Relaxed structures: CrMnCuGa

In CrMnCuGa at 12 GPa, every Mn atom was replaced by Co, Ru or W. Each began in the structure of CrMnCuGa, and the atoms and the lattice relaxed at 12 GPa within its symmetry.

CrMnCuGa (P4mm), at 12 GPa, spin-polarized, relaxed in PBE (VASP):
{"group": "P4mm", "cell": {"a": 3.069, "c": 5.26}, "sites": [["Cr", "1a", 0, 0, 0.4929], ["Cu", "1b", 0.5, 0.5, 0.2454], ["Ga", "1b", 0.5, 0.5, 0.7549], ["Mn", "1a", 0, 0, 0.0068]]}

CrCoCuGa (P4mm), at 12 GPa, spin-polarized, relaxed in PBE (VASP):
{"group": "P4mm", "cell": {"a": 2.847, "c": 5.817}, "sites": [["Co", "1a", 0, 0, 0.9955], ["Cr", "1a", 0, 0, 0.4938], ["Cu", "1b", 0.5, 0.5, 0.2368], ["Ga", "1b", 0.5, 0.5, 0.7739]]}

CrRuCuGa (P4mm), at 12 GPa, spin-polarized, relaxed in PBE (VASP):
{"group": "P4mm", "cell": {"a": 3.013, "c": 5.631}, "sites": [["Cr", "1a", 0, 0, 0.5089], ["Cu", "1b", 0.5, 0.5, 0.7463], ["Ga", "1b", 0.5, 0.5, 0.2426], ["Ru", "1a", 0, 0, 0.0022]]}

CrWCuGa (P4mm), at 12 GPa, spin-polarized, relaxed in PBE (VASP):
{"group": "P4mm", "cell": {"a": 3.191, "c": 5.159}, "sites": [["Cr", "1a", 0, 0, 0.5003], ["Cu", "1b", 0.5, 0.5, 0.7396], ["Ga", "1b", 0.5, 0.5, 0.2642], ["W", "1a", 0, 0, 0.996]]}
